SnAl7 (P4/mmm)

This crystal was modelled from GaAl7 (P4/mmm; itself made from Al by substitution) by replacing Ga by Sn.

The DFT code relaxed the cell in PBEsol, with the DFT code's soft PAW datasets, plane waves to 420 eV, Gaussian smearing of 0.1 eV. A copy was also relaxed with the machine-learned potential PET-OMAD-S and r2SCAN.

Computing times, on virtual CPUs of a shared Intel Xeon (Granite Rapids) server
Method | k-points | One run
PBEsol | 7×7×10 | 36 s on 1 CPU
r2SCAN | 7×7×10 | 27 s on 1 CPU
PET-OMAD-S | n/a | under 1 s on 1 CPU
One run is the wall time to compute the 8-atom cell from scratch, at fixed geometry with those k-points, plus any analysis of its bands, orbitals and charges, which differs between methods.

The density of states is a broadened average over interpolated bands, and can be 20% or more from the value at the Fermi level itself. PBEsol: This metal's shear constants change too much with the k-mesh or smearing to give.

Method | Formation energy (eV/atom) | Volume per atom (Å³) | Bulk modulus (GPa) | Density of states at E_F (states/eV per atom)
PBEsol | 0.066 | 17.61 | 69 | 0.39
PET-OMAD-S | 0.071 | 17.51 | 71 | n/a
r2SCAN | 0.123 | 17.36 | 78 | 0.36

It has no band gap in PBEsol, and the states at the Fermi level are mainly Al p and Al s. With 9×9×13 k-points in place of 7×7×10, PBEsol gives a density of states at E_F of 0.44 states/eV per atom.

At 0 K, PBEsol finds no imaginary vibration at the zone centre. In PBEsol it is unstable against its elements.

The crystal is tetragonal (P4/mmm). Its primitive cell in JSON:
{"lattice_angstrom": [[5.966, 0.0, 0.0], [0.0, 5.966, 0.0], [0.0, 0.0, 3.9588]], "species": ["Al", "Al", "Al", "Al", "Al", "Al", "Al", "Sn"], "fractional": [[0.0, 0.0, 0.0], [0.5, 0.0, 0.0], [0.763, 0.763, 0.5], [0.237, 0.763, 0.5], [0.0, 0.5, 0.0], [0.237, 0.237, 0.5], [0.763, 0.237, 0.5], [0.5, 0.5, 0.0]]}